Relaxed structures: Hf3ZrS5Se3

In Hf3ZrS5Se3, one S atom in 10 (site 3 of 5) was replaced by P, Cl or I. All runs used one cell of 24 atoms, in which the atoms and the lattice relaxed.

Hf3ZrS5Se3 (Pm), relaxed in PBE+D3(BJ) (GPAW):
{"group": "Pm", "cell": {"a": 6.336, "b": 3.659, "c": 11.749, "beta": 90.01}, "sites": [["Hf", "1a", 0.4978, 0, 0.0063], ["Hf", "1a", 0.5001, 0, 0.4895], ["Hf", "1b", 0.0022, 0.5, 0.0077], ["S", "1a", 0.1659, 0, 0.1286], ["S", "1a", 0.8313, 0, 0.3695], ["S", "1b", 0.3334, 0.5, 0.884], ["S", "1b", 0.3353, 0.5, 0.3695], ["S", "1b", 0.6675, 0.5, 0.1273], ["Se", "1a", 0.1687, 0, 0.63], ["Se", "1a", 0.8333, 0, 0.8687], ["Se", "1b", 0.6646, 0.5, 0.6292], ["Zr", "1b", 0.9999, 0.5, 0.4898]]}

P substituting for S (site 3 of 5) in Hf3ZrS5Se3 (Pm), 1 in 10, relaxed in PBE+D3(BJ) (GPAW):
24
Lattice="6.3233 -3.6537 -0.002 -6.3233 -3.6537 0.002 0.0036 3.6537 -11.6419" pbc="T T T"
S -4.217 0 -10.271
S 2.095 0 -10.287
Se -1.05 -1.816 -10.106
Se -1.05 1.816 -10.106
Se -2.104 -3.654 -7.356
Se -5.256 -1.824 -7.358
Se 1.067 -1.83 -7.36
Se -2.113 0 -7.342
Zr 0.009 -3.654 -5.688
Hf -3.163 -1.843 -5.689
Hf 3.16 -1.811 -5.691
Zr 0.037 0 -5.672
S 2.124 -3.654 -4.291
S -1.058 -1.841 -4.285
S 5.265 -1.813 -4.287
P 2.127 0 -4.233
S 1.05 -5.494 -1.524
S -2.126 -3.654 -1.505
S 4.215 -3.654 -1.493
S 1.05 -1.814 -1.524
Hf 0.01 -3.654 -0.121
Hf -3.183 -1.826 -0.071
Hf 3.14 -1.828 -0.073
Hf 0.009 0 -0.087

Cl substituting for S (site 3 of 5) in Hf3ZrS5Se3 (Pm), 1 in 10, spin-polarized, relaxed in PBE+D3(BJ) (GPAW):
24
Lattice="6.3045 -3.6464 0.0021 -6.3045 -3.6464 -0.0021 -0.004 3.6464 -11.8186" pbc="T T T"
S -4.204 0 -10.439
S 2.102 0 -10.435
Se -1.05 -1.827 -10.256
Se -1.05 1.827 -10.256
Se -2.122 0 -7.502
Se -2.144 -3.646 -7.431
Se -5.241 -1.834 -7.444
Se 1.063 -1.813 -7.441
Zr -0.007 -3.646 -5.795
Hf 3.18 -1.881 -5.837
Hf -3.124 -1.765 -5.84
Zr -0.066 0 -5.838
S 2.128 -3.646 -4.363
S -1.078 -1.809 -4.365
S 5.226 -1.838 -4.363
Cl 2.123 0 -4.301
S 1.047 -5.466 -1.51
S -2.092 -3.646 -1.49
S 4.208 -3.646 -1.491
S 1.047 -1.827 -1.51
Hf 0.018 -3.646 -0.074
Hf -3.163 -1.822 -0.063
Hf 3.141 -1.825 -0.061
Hf 0.017 0 -0.083

I substituting for S (site 3 of 5) in Hf3ZrS5Se3 (Pm), 1 in 10, spin-polarized, relaxed in PBE+D3(BJ) (GPAW):
24
Lattice="6.3317 -3.6627 -0.0028 -6.3317 -3.6627 0.0028 0.0049 3.6627 -12.0988" pbc="T T T"
Hf 0.023 0 -12.094
S -4.214 0 -10.674
S 2.127 0 -10.662
Se -1.047 -1.842 -10.48
Se -1.047 1.842 -10.48
Se -2.129 0 -7.758
Se -5.26 -1.836 -7.656
Se 1.072 -1.826 -7.659
Se -2.145 -3.663 -7.641
Hf 3.211 -1.907 -6.085
Hf -3.121 -1.756 -6.083
Zr -0.078 0 -6.088
Zr 0.002 -3.663 -6.002
S 2.147 -3.663 -4.595
S 5.257 -1.851 -4.599
S -1.075 -1.812 -4.597
I 2.126 0 -4.142
S 1.043 -5.48 -1.445
S -2.092 -3.663 -1.417
S 4.223 -3.663 -1.446
S 1.043 -1.846 -1.445
Hf 3.154 -5.489 -0.007
Hf 3.154 -1.836 -0.007
Hf 0.013 0 -0.029
